Tetragonal ZrTiCo2Cu2In2 from first principles

This crystal was modelled from ZrTiPd2Cu2In2 (P-4m2) by replacing Pd by Co.

How was it computed?
r2SCAN: meta-GGA DFT, gave the structure
PBEsol: plane-wave DFT, relaxed for itself
MACE-MPA-0: machine-learned potential, relaxed for itself

Computing times, on virtual CPUs of a shared AMD EPYC server
Method | k-points | One run
r2SCAN | 8×8×6 | 95 s on 1 CPU
PBEsol | 8×8×6 | 55 s on 1 CPU
r2SCAN (second run) | 8×8×6 | 58 s on 1 CPU
MACE-MPA-0 | n/a | under 1 s on 1 CPU
One run is the wall time to compute the 8-atom cell from scratch, at fixed geometry with those k-points, plus any analysis of its bands, orbitals and charges, which differs between methods.

The properties listed below are for a state with no moment on Co. The density of states is a broadened average over interpolated bands, and can be 20% or more from the value at the Fermi level itself.

What does the calculation predict?
Property | r2SCAN | PBEsol | MACE-MPA-0
Formation energy (eV/atom) | −0.142 | −0.201 | −0.189
Volume per atom (Å³) | 14.97 | 14.71 | 15.34
Bulk modulus (GPa) | n/a | 154 | 139
Density of states at E_F (states/eV per atom) | 0.88 | 0.91 | n/a
Shear modulus (GPa) | n/a | 51 | 41
Debye temperature from elasticity (K) | n/a | 332 | 299
Highest phonon at Γ (cm⁻¹) | 237 | 237 | 221

It has no band gap in r2SCAN.

What is known of its stability?
At 0 K, r2SCAN finds no imaginary vibration at the zone centre, though MACE-MPA-0 finds a vibration that is very soft or unstable.

Where are the atoms?
The crystal is tetragonal (P-4m2). Its primitive cell in extended XYZ format, in Å:
8
Lattice="4.3778 0 0 0 4.3778 0 0 0 6.2468" pbc="T T T"
Ti 2.189 2.189 3.123
Cu 0 2.189 4.583
Cu 2.189 0 1.663
Zr 0 0 0
Co 0 2.189 1.654
Co 2.189 0 4.593
In 2.189 2.189 0
In 0 0 3.123